K3Mn2FeO6 (P-1)

The starting structure is that of RbMnO2 (P-1), with the Mn on one of its sites replaced by Fe, and Rb replaced by K.

VASP relaxed the atoms and the lattice in PBE+U, with PBE PAW potentials (O, K_sv, Mn_pv, Fe_pv), a 520 eV cutoff, Gaussian smearing of 0.05 eV, U = 3.9 eV on Mn d, U = 5.3 eV on Fe d and 4×3×3 k-points along the computed cell's own vectors. r2SCAN was run once at that geometry, with no U, from the same starting spins. The spins are collinear and spin–orbit coupling is left out, so no moment has an orbital part. An atom's moment is the part within a sphere round it, so the atoms' moments needn't add up to the cell's. In a test, such moments on V to Ni lay typically 0.2 to 0.4 μB from measured ordered moments. In a test, a search of spin orders like the one below ended with antiparallel spins for three in four known antiferromagnets, and with parallel ones for seven in eight ferromagnets.

Computing times, on virtual CPUs of a shared Intel Xeon server
Method | k-points | Work | Runs | Total CPU time
PBE+U (VASP) | 4×3×3 | 1 cell of 24 atoms, relaxed | 6 | 5.4 h
r2SCAN (VASP) | 4×3×3 | 1 cell of 24 atoms, fixed geometry | 1 | 1.7 h
A total includes any relaxation, mostly from another method's geometry, and further runs for band edges, spin states, other properties or references, whose cells and meshes can differ.

The PBE+U formation energy is against the pure elements, each relaxed by the same method but with no U on Mn or Fe. It includes the fitted corrections of Wang et al. (2021) that the Materials Project uses: −0.687 eV for each O, −1.668 eV for each Mn and −2.256 eV for each Fe. In a test on known compounds, such values lay typically 0.05 eV per atom from measured enthalpies, and over 0.18 in one case of ten. It doesn't show whether the crystal is stable against other compounds.

The crystal is triclinic (P-1). Its 24-atom cell in JSON:
{"lattice_angstrom": [[6.3885, -0.0878, 0.1167], [1.3685, 7.415, 0.1446], [0.3275, 1.9756, 8.4214]], "species": ["O", "O", "O", "O", "O", "O", "O", "O", "O", "O", "O", "O", "K", "K", "K", "K", "K", "K", "Mn", "Mn", "Mn", "Mn", "Fe", "Fe"], "fractional": [[0.2283, 0.7868, 0.3553], [0.7717, 0.2132, 0.6447], [0.8054, 0.2363, 0.3074], [0.1946, 0.7637, 0.6926], [0.2377, 0.7849, 0.0315], [0.7623, 0.2151, 0.9685], [0.6211, 0.6264, 0.3882], [0.3789, 0.3736, 0.6118], [0.3671, 0.3938, 0.9426], [0.6329, 0.6062, 0.0574], [0.6088, 0.6424, 0.7119], [0.3912, 0.3576, 0.2881], [0.141, 0.1144, 0.12], [0.859, 0.8856, 0.88], [0.8392, 0.8657, 0.4758], [0.1608, 0.1343, 0.5242], [0.0094, 0.449, 0.7633], [0.9906, 0.551, 0.2367], [0.4262, 0.6886, 0.2106], [0.5738, 0.3114, 0.7894], [0.5993, 0.3204, 0.4559], [0.4007, 0.6796, 0.5441], [0.6095, 0.3378, 0.1225], [0.3905, 0.6622, 0.8775]]}

Spin moments in μB, in the same order of atoms:
PBE+U: −0.01 0.01 −0.14 0.14 0.10 −0.10 0.05 −0.05 0.07 −0.07 0.10 −0.10 0.00 0.00 0.00 0.00 0.00 0.00 3.82 −3.82 3.81 −3.81 −4.21 4.21
r2SCAN: −0.01 0.01 −0.15 0.15 0.16 −0.16 0.08 −0.08 0.08 −0.08 0.09 −0.09 0.00 0.00 0.00 0.00 0.00 0.00 3.66 −3.66 3.64 −3.64 −4.00 4.00

Net spin moment of the 24-atom cell: PBE+U gives 0.00 μB, r2SCAN gives 0.00 μB
Formation energy: PBE+U gives −1.879 eV/atom
Volume: PBE+U gives 16.59 Å³ per atom

In PBE+U the state given has antiparallel spins that cancel, and a gap at the computed k-points. Its spins started with sizes of 5 μB on Mn and 5 μB on Fe. The crystal was first relaxed from a start with parallel spins, and two other patterns of signs were then tried at that geometry. The lower lay 37 meV per atom of Fe or Mn below the first state, so it was relaxed in its turn and is the one given. The first had parallel spins, with a net moment of 26.00 μB for this cell. An order that wasn't tried may lie lower. The relaxation kept the symmetry of the atoms and their starting spins. Any distortions of under 0.02 Å were then averaged out.